Tetragonal Nb5MoSi2 from first principles

Nb5MoSi2 was built from V5MoSi2 (P-4m2) by replacing V by Nb.

How was it computed?
GPAW relaxed the cell in PBEsol, with GPAW's PBE PAW data sets, plane waves to 550 eV, Gaussian smearing of 0.1 eV. A copy was also relaxed with the machine-learned potential PET-OMat-S.

Computing times, on virtual CPUs of a shared Intel Xeon server
Method | k-points | One run
PBEsol (GPAW) | 8×8×8 | 2.1 min on 6 CPUs
r2SCAN (VASP) | 8×8×8 | not given
PET-OMat-S | n/a | under 1 s on 1 CPU
One run is the wall time to compute the 8-atom cell from scratch, at fixed geometry with those k-points, plus any analysis of its bands, orbitals and charges, which differs between methods.

Optical values are for the mean permittivity over polarisations, from direct transitions, broadened by 0.1 eV or more, and lack excitons, local fields and phonons. They have a k-mesh of their own (12×12×12), which can leave them a few per cent off. Free electrons have Gaussian fillings of 0.2 eV here, and an assumed damping of 0.1 eV. In tests on known metals, the reflectance of orange or red light was typically 5 points off, but up to 30 in coloured ones such as copper and gold. In tests on known crystals, the index and extinction at 193 nm were typically 0.1 off, and at times 0.6. The density of states is a broadened average over interpolated bands, and can be 20% or more from the value at the Fermi level itself.

Where are the atoms?
The crystal is tetragonal (P-4m2). Its primitive cell in JSON:
{"lattice_angstrom": [[5.0193, 0.0, 0.0], [0.0, 5.0193, 0.0], [0.0, 0.0, 5.0282]], "species": ["Si", "Si", "Nb", "Nb", "Nb", "Nb", "Nb", "Mo"], "fractional": [[0.0, 0.5, 0.7515], [0.5, 0.0, 0.2485], [0.0, 0.0, 0.0], [0.2478, 0.5, 0.2531], [0.5, 0.7522, 0.7469], [0.7522, 0.5, 0.2531], [0.5, 0.2478, 0.7469], [0.0, 0.0, 0.5]]}

What does the calculation predict?
Formation energy (eV/atom): PBEsol gives −0.445, PET-OMat-S gives −0.357
Volume per atom (Å³): PBEsol gives 15.83, PET-OMat-S gives 16.47
Reflectance at 589 nm (%): PBEsol gives 56.2
Refractive index at 589 nm: PBEsol gives 3.75
Extinction coefficient at 193 nm: PBEsol gives 2.45
Bulk modulus (GPa): PET-OMat-S gives 178
Density of states at E_F (states/eV per atom): PBEsol gives 0.98

It has no band gap in PBEsol, and the states at the Fermi level are mainly Nb d.

What is known of its stability?
At 0 K, PET-OMat-S finds no imaginary vibration in a supercell of 64 atoms.